Crystal record: Cs3VO2S2 (Imm2)

The starting structure is a calculated one, made by putting other elements into a structure from the Materials Project or the Crystallography Open Database and relaxing it with the learned potential PET-OMat.

Method
Structure relaxed by PBEsol in our DFT code. Also run on that structure: the hybrid HSE06 (our DFT code) and local-orbital PBEsol+U (SIESTA; U = 3.5 eV on V 3d). Relaxed separately: the machine-learned potential MACE-MPA-0.

Computing times, on virtual CPUs of a shared AMD EPYC server
Method | k-points | One run
PBEsol (our DFT code) | 5×5×5 | 38 s on 1 CPU
PBEsol+U (SIESTA) | 5×5×5 | not given
r2SCAN (our DFT code) | 5×5×5 | 35 s on 1 CPU
HSE06 (our DFT code) | 3×3×3 | 68 s on 1 CPU
HISS (our DFT code) | 3×3×3 | 64 s on 1 CPU
MACE-MPA-0 | n/a | under 1 s on 1 CPU
One run is the wall time to compute the 8-atom cell from scratch, at fixed geometry with those k-points, plus any analysis of its bands, orbitals and charges, which differs between methods. Semilocal runs correct the energies, forces and stresses of HSE06 (our DFT code) and HISS (our DFT code) for a coarse k-mesh, and a single run's time leaves them out.

The formation energy's elemental references include the S8 molecule. The HSE06 k-mesh is coarse, which can put its gap about 0.05 eV off.

Structure
The crystal is orthorhombic (Imm2). Its primitive cell in extended XYZ format, in Å:
8
Lattice="-3.2602 5.2429 3.727 3.2602 -5.2429 3.727 3.2602 5.2429 -3.727" pbc="T T T"
O -1.395 5.243 1.725
O 1.395 5.243 1.725
S 3.26 1.805 3.273
S 3.26 -1.805 3.273
V 0 5.243 0.803
Cs 0 0 0.166
Cs 3.26 3.09 0.271
Cs 0 2.152 3.998

V has 2 O at 1.67 and 2 S at 2.20 Å.

Properties
Property | Method and value
Band gap (eV) | PBEsol gives 2.26, HSE06 gives 3.40, PBEsol+U gives 2.47
Formation energy (eV/atom) | PBEsol gives −1.707
Volume per atom (Å³) | PBEsol gives 31.85, MACE-MPA-0 gives 33.01
Harmonic-mean electron mass (m_e) | PBEsol gives 1.708, HSE06 gives 1.625, PBEsol+U gives 1.682
Harmonic-mean hole mass (m_e) | PBEsol gives 3.96, PBEsol+U gives 3.81
Highest TO phonon at Γ (cm⁻¹) | PBEsol gives 857, MACE-MPA-0 gives 778

In PBEsol the gap is indirect; the valence edge is mainly S p.

Stability
At 0 K, PBEsol finds almost no stiffness against one strain.